Relaxed structures: CuInO2

One point defect at a time was put into strained CuInO2: In-on-Cu antisite; Cu-on-In antisite; Cu interstitial. The perfect cell has 28 atoms. Its lattice was held, and the atoms relaxed.

CuInO2 (R-3m), under -2% of biaxial strain in the (0001) plane, relaxed in PBE (VASP):
{"group": "R-3m", "cell": {"a": 3.281, "c": 17.775}, "sites": [["Cu", "3a", 0, 0, 0], ["In", "3b", 0, 0, 0.5], ["O", "6c", 0, 0, 0.1044]]}

A neutral In-on-Cu antisite in CuInO2 (R-3m), under -2% of biaxial strain in the (0001) plane, 28-atom cell, relaxed in PBE (VASP):
28
Lattice="-1.6404 4.7353 5.9249 4.9211 -0.9471 5.9249 3.2807 3.7883 -5.9249" pbc="T T T"
O 3.275 3.827 -3.918
O 1.592 2.86 -1.82
O 4.979 2.851 -1.826
O 3.3 5.753 -1.849
Cu 1.635 2.899 0.01
Cu 4.968 2.867 0.011
Cu 3.367 5.667 0.01
In 1.642 7.74 -0.007
O 1.655 2.86 1.843
O 4.937 2.879 1.851
O 3.259 5.7 1.873
In 4.915 0.986 2.902
In -0.001 3.817 2.862
In 3.276 3.81 2.949
In 4.914 6.657 2.869
In 1.644 0.98 3.004
In 6.558 3.823 3.017
In 1.639 6.652 3.104
O 4.897 4.758 4.049
O 3.289 1.928 4.056
O 1.618 4.724 4.065
Cu 3.249 1.945 5.897
Cu 1.6 4.724 5.905
Cu 4.859 4.697 5.911
O 3.274 1.88 7.735
O 1.592 4.787 7.74
O 4.957 4.787 7.767
O 3.269 3.843 9.838

A neutral Cu-on-In antisite in CuInO2 (R-3m), under -2% of biaxial strain in the (0001) plane, 28-atom cell, spin-polarized, relaxed in PBE (VASP):
{"group": "R-3", "cell": {"a": 8.68, "c": 17.775}, "sites": [["Cu", "3a", 0, 0, 0], ["Cu", "3b", 0, 0, 0.5], ["Cu", "18f", 0.0459, 0.2286, 0.1654], ["In", "18f", 0.0519, 0.2431, 0.6664], ["O", "6c", 0, 0, 0.3956], ["O", "18f", 0.045, 0.2276, 0.0616], ["O", "18f", 0.0505, 0.2381, 0.2704]]}

A neutral Cu interstitial in CuInO2 (R-3m), under -2% of biaxial strain in the (0001) plane, 28-atom cell, relaxed in PBE (VASP):
{"group": "R3", "cell": {"a": 8.68, "c": 17.775}, "sites": [["Cu", "3a", 0, 0, 0.0004], ["Cu", "3a", 0, 0, 0.3017], ["Cu", "9b", 0.052, 0.2377, 0.6649], ["Cu", "9b", 0.1041, 0.7236, 0.0009], ["In", "3a", 0, 0, 0.4951], ["In", "9b", 0.0467, 0.2398, 0.1655], ["In", "9b", 0.1455, 0.7154, 0.4989], ["O", "3a", 0, 0, 0.1051], ["O", "3a", 0, 0, 0.896], ["O", "9b", 0.0479, 0.2362, 0.5606], ["O", "9b", 0.0488, 0.238, 0.7692], ["O", "9b", 0.1359, 0.7155, 0.1039], ["O", "9b", 0.1413, 0.7158, 0.897]]}
